Relaxed structures: CrCo2Ge

One point defect at a time was put into CrCo2Ge: Cr vacancy; Co vacancy; Ge vacancy. The perfect cell has 32 atoms. Its lattice was held, and the atoms relaxed.

A neutral Cr vacancy in CrCo2Ge (Fm-3m), 32-atom cell, spin-polarized, relaxed in r2SCAN:
{"group": "Fm-3m", "cell": {"a": 11.376}, "sites": [["Co", "32f", 0.1249, 0.1249, 0.3751], ["Co", "32f", 0.1265, 0.1265, 0.1265], ["Cr", "4b", 0, 0, 0.5], ["Cr", "24d", 0, 0.25, 0.25], ["Ge", "8c", 0.25, 0.25, 0.25], ["Ge", "24e", 0, 0, 0.2466]]}

A neutral Cr vacancy in CrCo2Ge (Fm-3m), 32-atom cell, spin-polarized, relaxed in PBEsol:
{"group": "Fm-3m", "cell": {"a": 11.319}, "sites": [["Co", "32f", 0.1248, 0.1248, 0.3752], ["Co", "32f", 0.1263, 0.1263, 0.1263], ["Cr", "4b", 0, 0, 0.5], ["Cr", "24d", 0, 0.25, 0.25], ["Ge", "8c", 0.25, 0.25, 0.25], ["Ge", "24e", 0, 0, 0.2464]]}

A neutral Co vacancy in CrCo2Ge (Fm-3m), 32-atom cell, spin-polarized, relaxed in r2SCAN:
{"group": "F-43m", "cell": {"a": 11.376}, "sites": [["Co", "4b", 0, 0, 0.5], ["Co", "4c", 0.25, 0.25, 0.25], ["Co", "4d", 0.25, 0.25, 0.75], ["Co", "24f", 0, 0, 0.254], ["Co", "24g", 0.0002, 0.25, 0.25], ["Cr", "16e", 0.1179, 0.1179, 0.1179], ["Cr", "16e", 0.1256, 0.1256, 0.6256], ["Ge", "16e", 0.122, 0.122, 0.878], ["Ge", "16e", 0.1262, 0.1262, 0.3738]]}

A neutral Co vacancy in CrCo2Ge (Fm-3m), 32-atom cell, spin-polarized, relaxed in PBEsol:
{"group": "F-43m", "cell": {"a": 11.319}, "sites": [["Co", "4b", 0, 0, 0.5], ["Co", "4c", 0.25, 0.25, 0.25], ["Co", "4d", 0.25, 0.25, 0.75], ["Co", "24f", 0, 0, 0.2538], ["Co", "24g", 0.0001, 0.25, 0.25], ["Cr", "16e", 0.1181, 0.1181, 0.1181], ["Cr", "16e", 0.1258, 0.1258, 0.6258], ["Ge", "16e", 0.1213, 0.1213, 0.8787], ["Ge", "16e", 0.1261, 0.1261, 0.3739]]}

A neutral Ge vacancy in CrCo2Ge (Fm-3m), 32-atom cell, spin-polarized, relaxed in r2SCAN:
{"group": "Fm-3m", "cell": {"a": 11.376}, "sites": [["Co", "32f", 0.1229, 0.1229, 0.3771], ["Co", "32f", 0.1242, 0.1242, 0.1242], ["Cr", "8c", 0.25, 0.25, 0.25], ["Cr", "24e", 0, 0, 0.2528], ["Ge", "4a", 0, 0, 0], ["Ge", "24d", 0, 0.25, 0.25]]}

A neutral Ge vacancy in CrCo2Ge (Fm-3m), 32-atom cell, spin-polarized, relaxed in PBEsol:
{"group": "Fm-3m", "cell": {"a": 11.319}, "sites": [["Co", "32f", 0.1216, 0.1216, 0.3784], ["Co", "32f", 0.1241, 0.1241, 0.1241], ["Cr", "8c", 0.25, 0.25, 0.25], ["Cr", "24e", 0, 0, 0.253], ["Ge", "4a", 0, 0, 0], ["Ge", "24d", 0, 0.25, 0.25]]}
